TiZrCN (P4/mmm)

The starting structure is that of TiN (Fm-3m), with 1/2 of the Ti replaced by Zr and 1/2 of the N replaced by C in one ordered arrangement.

How was it computed?
r2SCAN: meta-GGA DFT (VASP), gave the structure
PBEsol: plane-wave DFT (VASP), relaxed for itself
SevenNet-0: machine-learned potential, relaxed for itself

Computing times, on virtual CPUs of a shared AMD EPYC server
Method | k-points | One run
r2SCAN (VASP) | 12×12×9 | not given
r2SCAN (GPAW) | 12×12×9 | 3.4 min on 4 CPUs
PBEsol (VASP) | 12×12×9 | not given
r2SCAN+rVV10 (VASP) | 12×12×9 | not given
SevenNet-0 | n/a | under 1 s on 1 CPU
One run is the wall time to compute the 4-atom cell from scratch, at fixed geometry with those k-points, plus any analysis of its bands, orbitals and charges, which differs between methods.

The formation energy's elemental references include diamond-cubic C. The Fermi velocity is from interpolated bands, which at times puts it 10 to 20% too low. The density of states is a broadened average over interpolated bands, and can be 20% or more from the value at the Fermi level itself.

What does the calculation predict?
Property | Method and value
Formation energy (eV/atom) | r2SCAN gives −1.444, PBEsol gives −1.358, SevenNet-0 gives −1.256
Volume per atom (Å³) | r2SCAN gives 11.39, PBEsol gives 11.12, SevenNet-0 gives 11.51
Bulk modulus (GPa) | PBEsol gives 257, SevenNet-0 gives 251
Density of states at E_F (states/eV per atom) | r2SCAN gives 0.32, PBEsol gives 0.32
Shear modulus (GPa) | PBEsol gives 186, SevenNet-0 gives 134
Debye temperature from elasticity (K) | PBEsol gives 809, SevenNet-0 gives 695
Highest phonon at Γ (cm⁻¹) | PBEsol gives 614, SevenNet-0 gives 511
Mean Fermi velocity (10⁵ m/s) | r2SCAN gives 6.4, PBEsol gives 6.2

It has no band gap in r2SCAN, and the states at the Fermi level are mainly Ti d.

What is known of its stability?
At 0 K, PBEsol finds no imaginary vibration at the zone centre.

Where are the atoms?
The crystal is tetragonal (P4/mmm). Its primitive cell in POSCAR format:
TiZrCN
1.0
3.2057 0 0
0 3.2057 0
0 0 4.4351
C N Ti Zr
1 1 1 1
Direct
0 0 0.5
0.5 0.5 0
0 0 0
0.5 0.5 0.5